Relaxed structures: Cu2ZnSnSSe3

In Cu2ZnSnSSe3, one Sn atom in 4 was replaced by In or Pb. All runs used one cell of 32 atoms, in which the atoms and the lattice relaxed.

Cu2ZnSnSSe3 (P1), relaxed in r2SCAN:
32
Lattice="-5.6413 5.6311 -0.0112 8.423 2.8024 -5.6074 -2.7983 -8.4495 -5.6167" pbc="T T T"
Zn 2.906 -2.951 -11.205
Se -1.246 -1.55 -9.827
Se 1.341 1.373 -9.827
Sn -2.788 -0.107 -8.365
Sn 2.838 -0.11 -8.357
Cu 0.138 -2.824 -8.287
Cu 0.123 2.805 -8.29
Se -1.299 -4.21 -6.899
S -4.204 -1.54 -6.928
S 1.422 -1.542 -6.92
Se -1.314 1.419 -6.902
Se 4.312 1.416 -6.894
S 1.407 4.086 -6.923
Cu -2.843 -2.816 -5.64
Cu 2.783 -2.818 -5.632
Zn -5.532 -0.125 -5.6
Zn 0.094 -0.127 -5.593
Cu 2.768 2.81 -5.635
Zn 0.079 5.501 -5.596
Se -4.044 -4.355 -4.211
Se -1.456 -1.432 -4.212
Se -4.059 1.274 -4.215
Se 1.567 1.271 -4.207
Se -1.472 4.197 -4.215
Se 4.154 4.194 -4.207
Sn -5.6 2.716 -2.753
Cu -2.674 0 -2.675
Sn 0.026 2.714 -2.745
Cu -2.689 5.628 -2.678
S -1.39 1.281 -1.308
Se -4.126 4.242 -1.29
Cu -0.029 0.005 -0.02

Cu2ZnSnSSe3 (P1), relaxed in r2SCAN+rVV10:
32
Lattice="-5.6152 5.6049 -0.0119 8.3818 2.7879 -5.58 -2.7848 -8.4089 -5.5912" pbc="T T T"
Zn 2.891 -2.937 -11.152
Se -1.238 -1.546 -9.783
Se 1.329 1.368 -9.783
Sn -2.775 -0.107 -8.327
Sn 2.824 -0.11 -8.318
Cu 0.121 2.791 -8.252
Cu 0.137 -2.811 -8.249
Se -1.291 -4.186 -6.865
S -4.187 -1.534 -6.894
S 1.412 -1.537 -6.885
Se -1.307 1.416 -6.868
Se 4.292 1.413 -6.859
S 1.396 4.065 -6.889
Cu -2.831 -2.802 -5.615
Cu 2.769 -2.806 -5.606
Zn -5.507 -0.123 -5.575
Zn 0.092 -0.127 -5.567
Cu 2.753 2.796 -5.609
Zn 0.076 5.475 -5.57
Se -4.02 -4.337 -4.194
Se -1.454 -1.423 -4.194
Se -4.036 1.265 -4.197
Se 1.563 1.261 -4.188
Se -1.47 4.178 -4.197
Se 4.129 4.175 -4.188
Cu -2.661 0 -2.663
Sn -5.573 2.704 -2.741
Sn 0.026 2.701 -2.732
Cu -2.677 5.601 -2.666
S -1.386 1.273 -1.3
Se -4.105 4.227 -1.282
Cu -0.03 0.005 -0.02

In substituting for Sn in Cu2ZnSnSSe3 (P1), 1 in 4, relaxed in r2SCAN:
32
Lattice="-5.6194 5.6126 -0.0126 8.399 2.8032 -5.6258 -2.7989 -8.432 -5.6381" pbc="T T T"
Zn 2.931 -2.927 -11.234
Se -1.236 -1.538 -9.86
Se 1.323 1.377 -9.874
Sn -2.78 -0.096 -8.392
In 2.823 -0.109 -8.382
Cu 0.149 -2.799 -8.325
Cu 0.125 2.802 -8.34
Se -1.282 -4.185 -6.951
S -4.191 -1.543 -6.956
S 1.407 -1.556 -6.918
Se -1.3 1.423 -6.922
Se 4.303 1.429 -6.907
S 1.398 4.069 -6.94
Cu -2.836 -2.833 -5.665
Cu 2.773 -2.824 -5.634
Zn 0.103 -0.158 -5.62
Zn -5.55 -0.145 -5.612
Cu 2.773 2.805 -5.647
Zn 0.069 5.522 -5.627
Se -4.027 -4.351 -4.241
Se -1.471 -1.433 -4.225
Se -4.052 1.251 -4.229
Se 1.56 1.273 -4.224
Se -1.465 4.187 -4.232
Se 4.147 4.208 -4.223
Sn -5.588 2.698 -2.76
Cu -2.686 -0.023 -2.686
Sn 0.028 2.712 -2.743
Cu -2.681 5.612 -2.692
S -1.397 1.264 -1.336
Se -4.114 4.23 -1.295
Cu -0.026 0.02 -0.019

In substituting for Sn in Cu2ZnSnSSe3 (P1), 1 in 4, relaxed in PBEsol:
32
Lattice="-5.5768 5.5715 -0.0123 8.3345 2.7816 -5.5877 -2.7792 -8.372 -5.605" pbc="T T T"
Zn 2.906 -2.91 -11.164
Se -1.206 -1.538 -9.808
Se 1.291 1.37 -9.814
Cu 0.146 -2.78 -8.274
Sn -2.763 -0.099 -8.34
In 2.8 -0.111 -8.33
Cu 0.122 2.78 -8.28
Se -1.263 -4.135 -6.898
S -4.171 -1.558 -6.903
S 1.391 -1.562 -6.872
Se -1.283 1.433 -6.87
Se 4.273 1.433 -6.859
S 1.376 4.015 -6.885
Cu -2.813 -2.812 -5.632
Cu 2.752 -2.805 -5.598
Zn 0.101 -0.157 -5.585
Zn -5.507 -0.147 -5.579
Cu 2.75 2.785 -5.609
Zn 0.07 5.478 -5.589
Se -3.979 -4.326 -4.219
Se -1.483 -1.414 -4.209
Se -4 1.231 -4.213
Se 1.57 1.254 -4.205
Se -1.477 4.165 -4.213
Se 4.092 4.186 -4.204
Cu -2.664 -0.02 -2.672
Sn -5.546 2.677 -2.744
Sn 0.027 2.691 -2.723
Cu -2.661 5.571 -2.674
S -1.397 1.233 -1.317
Se -4.075 4.222 -1.277
Cu -0.028 0.019 -0.019

In substituting for Sn in Cu2ZnSnSSe3 (P1), 1 in 4, relaxed in r2SCAN+rVV10:
32
Lattice="-5.5912 5.5848 -0.0127 8.3556 2.7882 -5.6008 -2.7849 -8.39 -5.6154" pbc="T T T"
Zn 2.914 -2.914 -11.187
Se -1.227 -1.534 -9.821
Se 1.31 1.37 -9.834
Sn -2.766 -0.096 -8.358
Cu 0.15 -2.784 -8.292
In 2.808 -0.11 -8.347
Cu 0.124 2.787 -8.303
Se -1.272 -4.16 -6.921
S 1.399 -1.551 -6.886
S -4.173 -1.538 -6.925
Se -1.292 1.42 -6.891
Se 4.281 1.424 -6.875
S 1.387 4.045 -6.908
Cu -2.82 -2.819 -5.644
Cu 2.759 -2.813 -5.609
Zn 0.101 -0.157 -5.596
Zn -5.523 -0.145 -5.59
Cu 2.757 2.791 -5.62
Zn 0.068 5.493 -5.602
Se -4.002 -4.331 -4.225
Se -1.469 -1.425 -4.209
Se -4.029 1.24 -4.214
Se 1.555 1.262 -4.207
Se -1.462 4.168 -4.215
Se 4.121 4.188 -4.206
Cu -2.673 -0.023 -2.676
Sn -5.56 2.684 -2.75
Sn 0.028 2.698 -2.731
Cu -2.668 5.583 -2.68
S -1.393 1.255 -1.329
Se -4.092 4.213 -1.288
Cu -0.028 0.018 -0.02

Pb substituting for Sn in Cu2ZnSnSSe3 (P1), 1 in 4, relaxed in r2SCAN:
32
Lattice="-5.6555 5.6503 -0.0099 8.4515 2.8179 -5.6348 -2.805 -8.4793 -5.6315" pbc="T T T"
Se -1.221 -1.525 -9.853
Se 1.382 -4.237 -9.847
Sn -2.777 -0.087 -8.392
Pb 2.842 -0.109 -8.387
Cu 0.146 -2.816 -8.306
Cu 0.135 2.828 -8.334
Se -1.301 -4.215 -6.967
S -4.207 -1.53 -6.965
Se -1.303 1.432 -6.914
S 1.418 4.106 -6.935
S 1.364 -1.626 -6.848
Se 4.385 1.488 -6.839
Cu -2.857 -2.845 -5.689
Zn -5.56 -0.11 -5.646
Zn 0.077 -0.149 -5.59
Cu -2.876 2.797 -5.621
Cu 2.799 2.839 -5.632
Zn 0.1 5.543 -5.599
Zn 5.751 5.512 -5.637
Se -3.985 -4.423 -4.296
Se -7.16 -1.36 -4.306
Se -1.484 -1.459 -4.213
Se -4.082 1.251 -4.208
Se 1.572 1.276 -4.231
Se -1.468 4.22 -4.235
Sn -5.622 2.717 -2.755
Sn 0.025 2.721 -2.774
Cu -2.697 -0.029 -2.665
Cu -2.695 5.652 -2.692
S -1.393 1.273 -1.353
Se -4.134 4.25 -1.302
Cu -0.018 0.026 -0.039

Pb substituting for Sn in Cu2ZnSnSSe3 (P1), 1 in 4, relaxed in PBEsol:
32
Lattice="-5.6173 5.6086 -0.0083 8.3909 2.7922 -5.5979 -2.7833 -8.4156 -5.599" pbc="T T T"
Se -1.187 -1.526 -9.808
Pb 2.822 -0.11 -8.355
Cu 0.152 -2.784 -8.271
Sn -2.761 -0.097 -8.336
Cu 0.132 2.799 -8.253
Se -1.271 -4.15 -6.92
S -4.194 -1.551 -6.903
Se -1.288 1.442 -6.854
S 1.394 4.046 -6.872
S 1.354 -1.628 -6.801
Se 4.354 1.49 -6.789
Cu -2.83 -2.825 -5.653
Zn -5.523 -0.107 -5.613
Zn 0.081 -0.149 -5.555
Cu -2.846 2.777 -5.586
Cu 2.773 2.815 -5.591
Zn 0.096 5.497 -5.563
Zn 5.713 5.461 -5.602
Se -3.923 -4.415 -4.274
Se -7.144 -1.325 -4.287
Se -1.497 -1.437 -4.198
Se -4.029 1.234 -4.197
Se 1.585 1.255 -4.206
Se -1.484 4.199 -4.212
Se 4.133 4.217 -4.196
Cu -2.689 -0.033 -2.666
Sn -5.583 2.696 -2.735
Sn 0.024 2.7 -2.745
Cu -2.678 5.605 -2.673
S -1.403 1.232 -1.341
Se -4.094 4.246 -1.277
Cu -0.021 0.024 -0.044

Pb substituting for Sn in Cu2ZnSnSSe3 (P1), 1 in 4, relaxed in r2SCAN+rVV10:
32
Lattice="-5.6272 5.6242 -0.0099 8.4085 2.8043 -5.6075 -2.789 -8.4382 -5.6015" pbc="T T T"
Se -1.209 -1.519 -9.805
Cu 0.148 -2.801 -8.268
Sn -2.762 -0.086 -8.35
Pb 2.828 -0.108 -8.347
Cu 0.135 2.814 -8.285
Se -1.289 -4.188 -6.929
S -4.187 -1.523 -6.926
Se -1.294 1.43 -6.876
S 1.409 4.086 -6.898
S 1.36 -1.617 -6.813
Se 4.362 1.483 -6.804
Cu -2.841 -2.829 -5.66
Zn -5.531 -0.108 -5.617
Zn 0.078 -0.147 -5.561
Cu -2.857 2.784 -5.592
Cu 2.781 2.827 -5.603
Zn 0.099 5.516 -5.571
Zn 5.721 5.485 -5.611
Se -3.96 -4.404 -4.272
Se -7.127 -1.351 -4.283
Se -1.48 -1.45 -4.195
Se -4.057 1.243 -4.189
Se 1.568 1.267 -4.21
Se -1.465 4.203 -4.215
Se 4.161 4.224 -4.198
Sn 0.025 2.708 -2.759
Cu -2.684 -0.03 -2.655
Sn -5.593 2.705 -2.742
Cu -2.681 5.625 -2.678
S -1.389 1.265 -1.345
Se -4.11 4.235 -1.293
Cu -0.019 0.023 -0.041
